Relaxed structures: W2MoS4Se2

Sheets with different numbers of layers were taken from layered W2MoS4Se2, stacked as in the bulk. Each sheet stands free in vacuum, and its atoms and in-plane lattice relaxed.

W2MoS4Se2 (Cm), relaxed in PBE+D3(BJ) (GPAW):
{"group": "Cm", "cell": {"a": 12.398, "b": 3.196, "c": 9.604, "beta": 121.26}, "sites": [["Mo", "2a", 0.3321, 0, 0.6686], ["S", "2a", 0.0548, 0.5, 0.8619], ["S", "2a", 0.1645, 0.5, 0.5835], ["S", "2a", 0.3274, 0, 0.9165], ["S", "2a", 0.4984, 0.5, 0.2507], ["Se", "2a", 0.233, 0, 0.189], ["Se", "2a", 0.4028, 0.5, 0.5283], ["W", "2a", 0.1661, 0.5, 0.3348], ["W", "2a", 0.4957, 0.5, 0.998]]}

A sheet of W2MoS4Se2 (Cm), 1 layer, relaxed in PBE+D3(BJ) (GPAW):
9
Lattice="8.4548 0.0002 0 -0.6046 3.1395 0 0 0 16.3065" pbc="T T F"
Se 3.664 0.706 6.501
Se 0.589 1.741 6.491
S 6.051 2.793 6.685
W 1.83 0.352 8.21
W 7.241 1.394 8.241
Mo 4.251 2.447 8.233
S 3.627 0.699 9.767
S 0.624 1.748 9.763
S 6.05 2.793 9.811

A sheet of W2MoS4Se2 (Cm), 2 layers, relaxed in PBE+D3(BJ) (GPAW):
18
Lattice="8.4527 0.0002 0 -0.6044 3.1387 0 0 0 22.4445" pbc="T T F"
Se 3.661 0.705 6.484
Se 0.587 1.741 6.483
S 6.05 2.793 6.674
W 1.831 0.353 8.199
W 7.235 1.393 8.233
Mo 4.248 2.446 8.216
S 3.632 0.699 9.749
S 0.624 1.748 9.747
S 6.039 2.79 9.799
Se 0.003 0.001 12.649
Se 2.467 2.103 12.655
S 5.458 1.051 12.83
Mo 3.661 0.705 14.382
W 0.637 1.75 14.365
W 6.043 2.791 14.388
S 0.031 0.006 15.915
S 2.435 2.096 15.918
S 5.46 1.051 15.957
